Relaxed structures: Na2LaLuS4

Films of Na2LaLuS4 with (010) faces were cut to different thicknesses. Each has the bulk's composition, and bare surfaces. Indices refer to the conventional cell of the ordered crystal (C2/m). On the hexagonal axes of the simpler crystal in which La and Lu aren't told apart, (010) is of the type {11-20}. The in-plane lattice was held at the bulk's, and all atoms relaxed.

Na2LaLuS4 (C2/m), relaxed in PBE (GPAW):
{"group": "C2/m", "cell": {"a": 13.556, "b": 4.062, "c": 7.071, "beta": 99.84}, "sites": [["La", "2b", 0, 0.5, 0], ["Lu", "2c", 0, 0, 0.5], ["Na", "4i", 0.2495, 0.5, 0.7417], ["S", "4i", 0.1117, 0.5, 0.3839], ["S", "4i", 0.1166, 0, 0.8544]]}

The (010) surface of Na2LaLuS4 (C2/m), 6.1 Å film, relaxed in PBE (GPAW):
24
Lattice="7.0707 0.0015 0 -2.3199 13.3555 0 0 0 17.0564" pbc="T T F"
S 0.283 5.299 6.422
S 4.468 8.058 6.422
La 0 0 6.557
S 2.321 1.441 6.581
Na 4.451 3.249 6.643
Na 0.3 10.108 6.643
S 2.43 11.916 6.581
Lu 2.375 6.679 6.796
Lu 3.535 0.001 8.528
S 5.829 1.578 8.528
Na 1.147 3.371 8.528
S 3.478 5.074 8.528
La -1.16 6.678 8.528
S 1.272 8.283 8.528
Na 3.604 9.986 8.528
S -1.078 11.779 8.528
Lu 2.375 6.679 10.261
Na 4.451 3.249 10.413
Na 0.3 10.108 10.413
La 0 0 10.499
S 2.321 1.441 10.475
S 2.43 11.916 10.475
S 0.283 5.299 10.635
S 4.468 8.058 10.635

The (010) surface of Na2LaLuS4 (C2/m), 10.1 Å film, relaxed in PBE (GPAW):
40
Lattice="7.0707 0.0015 0 -2.3199 13.3555 0 0 0 21.1128" pbc="T T F"
S 0.316 5.297 6.381
S 4.435 8.06 6.381
La 0 0 6.542
S 2.319 1.477 6.605
S 2.432 11.88 6.605
Na 4.425 3.281 6.705
Na 0.326 10.076 6.705
Lu 2.375 6.679 6.91
S 5.817 1.571 8.448
Na 1.16 3.371 8.43
La -1.16 6.678 8.357
Na 3.591 9.986 8.43
S -1.066 11.786 8.448
Lu 3.535 0.001 8.454
S 3.476 5.109 8.619
S 1.275 8.248 8.619
La 0 0 10.556
S 2.452 1.452 10.556
Na 4.695 3.307 10.556
S 0.113 5.169 10.556
Lu 2.375 6.679 10.556
S 4.638 8.188 10.556
Na 0.055 10.05 10.556
S 2.299 11.905 10.556
S 3.476 5.109 12.494
S 1.275 8.248 12.494
Lu 3.535 0.001 12.658
S 5.817 1.571 12.665
Na 1.16 3.371 12.682
Na 3.591 9.986 12.682
S -1.066 11.786 12.665
La -1.16 6.678 12.756
Lu 2.375 6.679 14.203
Na 4.425 3.281 14.408
Na 0.326 10.076 14.408
S 2.319 1.477 14.508
S 2.432 11.88 14.508
La 0 0 14.571
S 0.316 5.297 14.732
S 4.435 8.06 14.732
